Na3VO4 (P-43m)

The starting structure is a calculated one from the Open Quantum Materials Database.

r2SCAN: meta-GGA DFT (VASP), gave the structure
HSE06: hybrid DFT (Quantum ESPRESSO), at the r2SCAN geometry

Computing times, on virtual CPUs of a shared Intel Xeon server
Method | k-points | One run
r2SCAN (VASP) | 5×5×5 | not given
mBEEF (VASP) | 5×5×5 | not given
LAK (VASP) | 5×5×5 | not given
HSE06 (Quantum ESPRESSO) | 3×3×3 | 3.9 min on 8 CPUs
DSH (VASP) | 3×3×3 | not given
One run is the wall time to compute the 8-atom cell from scratch, at fixed geometry with those k-points, plus any analysis of its bands, orbitals and charges, which differs between methods. One run of DSH (VASP) leaves out the run for its permittivity.

The HSE06 k-mesh misses a band edge, which was reached by a step of 0.08 eV along the r2SCAN bands. For the thermal conductivity, force constants were fitted to randomly displaced supercells, with k-meshes of their own, for the phonons' Boltzmann equation with three-phonon, four-phonon and isotope scattering. The crystal is perfect, ordered and at its 0 K volume, and conduction and scattering by electrons are left out. With r2SCAN or PBEsol, half of about 90 measured crystals came within a fifth and nine in ten within a factor of 2, not counting the softest and most anharmonic, for which no value is given. Heat that tunnels between modes is added, by Wigner's formula. Where no program gave Born charges under r2SCAN, PBEsol's were used, which in eleven tests changed a value by up to 4%. A learned potential lacks long-range dipole forces, and is typically 10 to 25% from DFT.

Property | Method and value
Band gap (eV) | r2SCAN gives 4.33, HSE06 gives 5.57
Formation energy (eV/atom) | r2SCAN gives −2.341
Volume per atom (Å³) | r2SCAN gives 14.60
Mean lattice thermal conductivity at 300 K (W/(m K)) | r2SCAN gives 6.7

In r2SCAN the gap is indirect; the valence edge is mainly O p; the conduction edge is mainly V d. The hybrid DSH in the program VASP disagrees on the band gap, giving 7.96 eV. Local-orbital vdW-DF in the program SIESTA disagrees on the volume per atom, giving 15.68 Å³.

At 0 K, PBEsol in the program VASP finds no imaginary vibration at the zone centre.

The crystal is cubic (P-43m). Its primitive cell in extended XYZ format, in Å:
8
Lattice="4.8884 0 0 0 4.8884 0 0 0 4.8884" pbc="T T T"
O 0.996 0.996 0.996
O 0.996 3.893 3.893
O 3.893 3.893 0.996
O 3.893 0.996 3.893
Na 0 2.444 2.444
Na 2.444 0 2.444
Na 2.444 2.444 0
V 0 0 0